Relaxed structures: GeSi5C2

In GeSi5C2, one C atom in 8 (next to 4 Si) was replaced by N, P or S. All runs used one cell of 32 atoms, in which the atoms and the lattice relaxed.

GeSi5C2 (P3m1), relaxed in r2SCAN (VASP):
{"group": "P3m1", "cell": {"a": 3.428, "c": 11.831}, "sites": [["C", "1a", 0, 0, 0.216], ["C", "1a", 0, 0, 0.7225], ["Ge", "1a", 0, 0, 0.5518], ["Si", "1a", 0, 0, 0.0535], ["Si", "1c", "2/3", "1/3", 0.2616], ["Si", "1c", "2/3", "1/3", 0.4597], ["Si", "1c", "2/3", "1/3", 0.7682], ["Si", "1c", "2/3", "1/3", 0.9667]]}

GeSi5C2 (P3m1), relaxed in PBEsol (Quantum ESPRESSO):
{"group": "P3m1", "cell": {"a": 3.366, "c": 11.986}, "sites": [["C", "1a", 0, 0, 0.2161], ["C", "1a", 0, 0, 0.7238], ["Ge", "1a", 0, 0, 0.5562], ["Si", "1a", 0, 0, 0.0563], ["Si", "1c", "2/3", "1/3", 0.2597], ["Si", "1c", "2/3", "1/3", 0.4552], ["Si", "1c", "2/3", "1/3", 0.7686], ["Si", "1c", "2/3", "1/3", 0.9639]]}

N substituting for C (next to 4 Si) in GeSi5C2 (P3m1), 1 in 8, relaxed in r2SCAN (VASP):
{"group": "P3m1", "cell": {"a": 6.886, "c": 11.772}, "sites": [["C", "1a", 0, 0, 0.2795], ["C", "3d", 0.0004, 0.5002, 0.2766], ["C", "3d", 0.5012, 0.0023, 0.7853], ["Ge", "1a", 0, 0, 0.4516], ["Ge", "3d", 0.5001, 0.0002, 0.4481], ["N", "1a", 0, 0, 0.7832], ["Si", "1a", 0, 0, 0.939], ["Si", "1b", "1/3", "2/3", 0.0322], ["Si", "1b", "1/3", "2/3", 0.2311], ["Si", "1b", "1/3", "2/3", 0.5399], ["Si", "1b", "1/3", "2/3", 0.7393], ["Si", "3d", 0.3273, 0.1637, 0.0314], ["Si", "3d", 0.3317, 0.1659, 0.2314], ["Si", "3d", 0.3361, 0.1681, 0.5413], ["Si", "3d", 0.3454, 0.1727, 0.739], ["Si", "3d", 0.5009, 0.0018, 0.9483]]}

N substituting for C (next to 4 Si) in GeSi5C2 (P3m1), 1 in 8, relaxed in PBEsol (Quantum ESPRESSO):
{"group": "P3m1", "cell": {"a": 6.785, "c": 11.877}, "sites": [["C", "1a", 0, 0, 0.2794], ["C", "3d", 0.0006, 0.5003, 0.2755], ["C", "3d", 0.5005, 0.001, 0.7847], ["Ge", "1a", 0, 0, 0.4493], ["Ge", "3d", 0.0001, 0.5001, 0.4446], ["N", "1a", 0, 0, 0.782], ["Si", "1a", 0, 0, 0.936], ["Si", "1b", "1/3", "2/3", 0.0345], ["Si", "1b", "1/3", "2/3", 0.2313], ["Si", "1b", "1/3", "2/3", 0.543], ["Si", "1b", "1/3", "2/3", 0.7407], ["Si", "3d", 0.3256, 0.1628, 0.0342], ["Si", "3d", 0.3315, 0.1657, 0.2323], ["Si", "3d", 0.3377, 0.1688, 0.5443], ["Si", "3d", 0.3429, 0.1714, 0.74], ["Si", "3d", 0.5013, 0.0026, 0.9457]]}

P substituting for C (next to 4 Si) in GeSi5C2 (P3m1), 1 in 8, relaxed in r2SCAN (VASP):
{"group": "P3m1", "cell": {"a": 6.995, "c": 11.848}, "sites": [["C", "1a", 0, 0, 0.2794], ["C", "3d", 0.0014, 0.5007, 0.2776], ["C", "3d", 0.5039, 0.0078, 0.7832], ["Ge", "1a", 0, 0, 0.453], ["Ge", "3d", 0.0045, 0.5022, 0.4476], ["P", "1a", 0, 0, 0.7841], ["Si", "1a", 0, 0, 0.9736], ["Si", "1b", "1/3", "2/3", 0.0272], ["Si", "1b", "1/3", "2/3", 0.229], ["Si", "1b", "1/3", "2/3", 0.5412], ["Si", "1b", "1/3", "2/3", 0.741], ["Si", "3d", 0.3361, 0.168, 0.2336], ["Si", "3d", 0.3399, 0.1699, 0.5357], ["Si", "3d", 0.3457, 0.1729, 0.0359], ["Si", "3d", 0.38, 0.19, 0.731], ["Si", "3d", 0.5004, 0.0009, 0.9459]]}

P substituting for C (next to 4 Si) in GeSi5C2 (P3m1), 1 in 8, relaxed in PBEsol (Quantum ESPRESSO):
{"group": "P3m1", "cell": {"a": 6.937, "c": 11.877}, "sites": [["C", "1a", 0, 0, 0.278], ["C", "3d", 0.0016, 0.5008, 0.2772], ["C", "3d", 0.5019, 0.0039, 0.7821], ["Ge", "1a", 0, 0, 0.4503], ["Ge", "3d", 0.0046, 0.5023, 0.446], ["P", "1a", 0, 0, 0.7848], ["Si", "1a", 0, 0, 0.9744], ["Si", "1b", "1/3", "2/3", 0.0298], ["Si", "1b", "1/3", "2/3", 0.2306], ["Si", "1b", "1/3", "2/3", 0.5426], ["Si", "1b", "1/3", "2/3", 0.7416], ["Si", "3d", 0.0006, 0.5003, 0.9436], ["Si", "3d", 0.3363, 0.1681, 0.2345], ["Si", "3d", 0.3392, 0.1696, 0.5369], ["Si", "3d", 0.3492, 0.1746, 0.0373], ["Si", "3d", 0.3788, 0.1894, 0.7316]]}

S substituting for C (next to 4 Si) in GeSi5C2 (P3m1), 1 in 8, relaxed in r2SCAN (VASP) (doubtful: the cell, or its vacuum, may be too small for this result):
{"group": "P3m1", "cell": {"a": 7.016, "c": 11.815}, "sites": [["C", "1a", 0, 0, 0.2814], ["C", "3d", 0.0012, 0.5006, 0.2774], ["C", "3d", 0.0064, 0.5032, 0.7867], ["Ge", "1a", 0, 0, 0.4557], ["Ge", "3d", 0.0027, 0.5013, 0.4478], ["S", "1a", 0, 0, 0.7819], ["Si", "1a", 0, 0, 0.965], ["Si", "1b", "1/3", "2/3", 0.0314], ["Si", "1b", "1/3", "2/3", 0.2309], ["Si", "1b", "1/3", "2/3", 0.5395], ["Si", "1b", "1/3", "2/3", 0.7407], ["Si", "3d", 0.0011, 0.5006, 0.9486], ["Si", "3d", 0.3349, 0.1675, 0.2334], ["Si", "3d", 0.3394, 0.1697, 0.5359], ["Si", "3d", 0.3408, 0.1704, 0.0348], ["Si", "3d", 0.4244, 0.2122, 0.7266]]}

S substituting for C (next to 4 Si) in GeSi5C2 (P3m1), 1 in 8, relaxed in PBEsol (Quantum ESPRESSO) (doubtful: the cell, or its vacuum, may be too small for this result):
{"group": "P3m1", "cell": {"a": 6.962, "c": 11.838}, "sites": [["C", "1a", 0, 0, 0.28], ["C", "3d", 0.0011, 0.5005, 0.2768], ["C", "3d", 0.0085, 0.5043, 0.786], ["Ge", "1a", 0, 0, 0.4528], ["Ge", "3d", 0.003, 0.5015, 0.4461], ["S", "1a", 0, 0, 0.7808], ["Si", "1a", 0, 0, 0.9647], ["Si", "1b", "1/3", "2/3", 0.0333], ["Si", "1b", "1/3", "2/3", 0.2322], ["Si", "1b", "1/3", "2/3", 0.5412], ["Si", "1b", "1/3", "2/3", 0.7421], ["Si", "3d", 0.0018, 0.5009, 0.947], ["Si", "3d", 0.335, 0.1675, 0.2343], ["Si", "3d", 0.339, 0.1695, 0.537], ["Si", "3d", 0.3427, 0.1714, 0.0363], ["Si", "3d", 0.4213, 0.2106, 0.7276]]}
